Computed properties of In2GaScAs4 (P3m1)

This crystal was derived from In2GaAlN4 (P3m1; itself made from GaN by substitution) by replacing Al by Sc, then replacing N by As.

How was it computed?
Structure relaxed by PBEsol in the program VASP. Relaxed separately: the machine-learned potential MACE-MPA-0+D3(BJ).

Computing times, on virtual CPUs of a shared server
Method | k-points | One run
PBEsol (VASP) | 8×8×2 | 2.6 min on 1 CPU
MACE-MPA-0+D3(BJ) | n/a | under 1 s on 1 CPU
One run is the wall time to compute the 8-atom cell from scratch, at fixed geometry with those k-points, plus any analysis of its bands, orbitals and charges, which differs between methods.

Where are the atoms?
The crystal is trigonal (P3m1). Its primitive cell in fractional coordinates:
a, b, c = 4.214, 4.214, 13.936 Å; α, β, γ = 90°, 90°, 120°
As 0 0 0.5626
As 0.6667 0.3333 0.8162
As 0 0 0.0717
As 0.6667 0.3333 0.302
Sc 0 0 0.7519
Ga 0 0 0.2489
In 0.6667 0.3333 0.4923
In 0.6667 0.3333 0.0045

Sc has 4 As at 2.59 to 2.64 Å; In has 4 As at 2.61 to 2.65 Å; Ga has 4 As at 2.47 to 2.54 Å.

What does the calculation predict?
Band gap (eV): PBEsol gives 0.22
Formation energy (eV/atom): PBEsol gives −0.341, MACE-MPA-0+D3(BJ) gives −0.333
Volume per atom (Å³): PBEsol gives 26.79, MACE-MPA-0+D3(BJ) gives 27.26
Bulk modulus (GPa): MACE-MPA-0+D3(BJ) gives 57

The PBEsol gap is so narrow that the bands may be crossed or inverted. The tight-binding model GFN1-xTB has no result, as it failed a test of convergence.

What is known of its stability?
At 0 K, MACE-MPA-0+D3(BJ) finds no imaginary vibration in a supercell of 32 atoms.